Relaxed structures: MnCoPd3Ni3

Biaxial strain was applied to MnCoPd3Ni3 in the (001) plane. Positive strain is tensile. The atoms and the rest of the lattice relaxed, so that the only stress is the imposed one.

MnCoPd3Ni3 (P-4m2), -0.5% biaxial strain in the (001) plane, spin-polarized, relaxed in PBEsol (VASP):
{"group": "P-4m2", "cell": {"a": 3.636, "c": 7.468}, "sites": [["Co", "1d", 0, 0, 0.5], ["Mn", "1a", 0, 0, 0], ["Ni", "1b", 0.5, 0.5, 0], ["Ni", "2g", 0, 0.5, 0.753], ["Pd", "1c", 0.5, 0.5, 0.5], ["Pd", "2g", 0, 0.5, 0.2436]]}

MnCoPd3Ni3 (P-4m2), +0.5% biaxial strain in the (001) plane, spin-polarized, relaxed in PBEsol (VASP):
{"group": "P-4m2", "cell": {"a": 3.672, "c": 7.384}, "sites": [["Co", "1d", 0, 0, 0.5], ["Mn", "1a", 0, 0, 0], ["Ni", "1b", 0.5, 0.5, 0], ["Ni", "2g", 0, 0.5, 0.753], ["Pd", "1c", 0.5, 0.5, 0.5], ["Pd", "2g", 0, 0.5, 0.2435]]}

MnCoPd3Ni3 (P-4m2), +1% biaxial strain in the (001) plane, spin-polarized, relaxed in PBEsol (VASP):
{"group": "P-4m2", "cell": {"a": 3.691, "c": 7.341}, "sites": [["Co", "1d", 0, 0, 0.5], ["Mn", "1a", 0, 0, 0], ["Ni", "1b", 0.5, 0.5, 0], ["Ni", "2g", 0, 0.5, 0.753], ["Pd", "1c", 0.5, 0.5, 0.5], ["Pd", "2g", 0, 0.5, 0.2435]]}

MnCoPd3Ni3 (P-4m2), +1% biaxial strain in the (001) plane, other dimensions held, spin-polarized, relaxed in PBEsol (VASP):
{"group": "P-4m2", "cell": {"a": 3.691, "c": 7.426}, "sites": [["Co", "1d", 0, 0, 0.5], ["Mn", "1a", 0, 0, 0], ["Ni", "1b", 0.5, 0.5, 0], ["Ni", "2g", 0, 0.5, 0.7526], ["Pd", "1c", 0.5, 0.5, 0.5], ["Pd", "2g", 0, 0.5, 0.2436]]}
